Relaxed structures: Si2CGe

One point defect at a time was put into Si2CGe: Si vacancy (site 1 of 6); H interstitial. The perfect cell has 36 atoms. Its lattice was held, and the atoms relaxed.

A neutral Si vacancy (site 1 of 6) in Si2CGe (P3m1), 36-atom cell, relaxed in PBE (GPAW):
{"group": "P31m", "cell": {"a": 6.027, "c": 17.849}, "sites": [["C", "1a", 0, 0, 0.3361], ["C", "2b", "1/3", "2/3", 0.3042], ["C", "3c", 0, 0.3321, 0.7823], ["C", "3c", 0, 0.3534, 0.4457], ["Ge", "1a", 0, 0, 0.5999], ["Ge", "1a", 0, 0, 0.9465], ["Ge", "2b", "1/3", "2/3", 0.6123], ["Ge", "2b", "1/3", "2/3", 0.9497], ["Ge", "3c", 0, 0.2638, 0.1467], ["Si", "1a", 0, 0, 0.4492], ["Si", "1a", 0, 0, 0.8128], ["Si", "2b", "1/3", "2/3", 0.1965], ["Si", "2b", "1/3", "2/3", 0.4761], ["Si", "2b", "1/3", "2/3", 0.8133], ["Si", "3c", 0, 0.3211, 0.6742], ["Si", "3c", 0, 0.3303, 0.0132], ["Si", "3c", 0, 0.3393, 0.3377]]}

A neutral H interstitial in Si2CGe (P3m1), 36-atom cell, relaxed in PBE (GPAW):
37
Lattice="5.2198 -3.0136 0 -5.2198 -3.0136 0 0 0 -17.8489" pbc="T T T"
Ge -3.482 -3.958 -16.884
Ge 0 -3.956 -16.854
Ge 3.482 -3.958 -16.884
Si -3.479 -3.941 -14.48
Si 0 -3.947 -14.455
Si 3.479 -3.941 -14.48
C -1.745 -4.95 -13.964
C 1.745 -4.95 -13.964
C 0 -1.917 -13.958
Si -1.723 -4.888 -12.04
Si 1.723 -4.888 -12.04
Si 0 -1.834 -12.038
Ge -3.475 -3.879 -10.88
Ge 3.475 -3.879 -10.88
Ge 0 -3.829 -10.897
Si 0 -5.103 -8.895
Si -3.412 -4.039 -8.488
Si 3.412 -4.039 -8.488
H 0 -2.75 -8.376
C -3.407 -2.148 -7.952
C 3.407 -2.148 -7.952
C 0 -1.737 -7.921
Si -3.489 -2.027 -6.069
Si 3.489 -2.027 -6.069
Si 0 -1.962 -6.043
C -3.478 -4.011 -5.459
C 0 -4.009 -5.528
C 3.478 -4.011 -5.459
Si -3.474 -4.003 -3.557
Si 0 -4.001 -3.613
Si 3.474 -4.003 -3.557
Ge -1.724 -4.998 -2.471
Ge 1.724 -4.998 -2.471
Ge 0 -2.002 -2.476
Si -1.73 -4.958 -0.111
Si 1.73 -4.958 -0.111
Si 0 -1.962 -0.116
